Crystal record: InAgBr2 (R3m)

This crystal was derived from AuCuI2 (R3m; itself made from CuI by substitution) by replacing Cu by Ag, then replacing I by Br, then replacing Au by In.

How was it computed?
We optimised the atoms and lattice with plane-wave PBEsol in GPAW, keeping the symmetry. For comparison we relaxed it with the machine-learned potential PET-MAD-S 1.6.

Computing times, on virtual CPUs of a shared server
Method | k-points | One run
PBEsol (GPAW) | 10×10×10 | 4.7 min on 4 CPUs
PET-MAD-S 1.6 | n/a | under 1 s on 1 CPU
One run is the wall time to compute the 4-atom cell from scratch, at fixed geometry with those k-points, plus any analysis of its bands, orbitals and charges, which differs between methods.

The cell's proportions changed by 27% as it relaxed. A machine-learned potential finds that this structure, once disturbed, distorts and gains at least 32 meV per atom. The formation energy's elemental references include the Br2 molecule.

Where are the atoms?
data_InAgBr2
_symmetry_space_group_name_H-M 'R3m'
_symmetry_Int_Tables_number 160
_cell_length_a 4.358
_cell_length_b 4.358
_cell_length_c 25.725
_cell_angle_alpha 90
_cell_angle_beta 90
_cell_angle_gamma 120
loop_
_atom_site_label
_atom_site_fract_x
_atom_site_fract_y
_atom_site_fract_z
Ag1 0 0 0.1236
Br1 0 0 0.0188
Br2 0 0 0.4883
In1 0 0 0.6193

In has 4 Br at 3.04 to 3.37 Å; Ag has 4 Br at 2.64 to 2.69 Å.

What does the calculation predict?
Method | Band gap (eV) | Formation energy (eV/atom) | Volume per atom (Å³)
PBEsol | 1.69 | −0.461 | 35.26
PET-MAD-S 1.6 | n/a | −0.603 | 37.73

In PBEsol the gap is indirect; the valence edge is mainly Br p and Ag d.

What is known of its stability?
At 0 K, PET-MAD-S 1.6 finds a vibration that is very soft or unstable.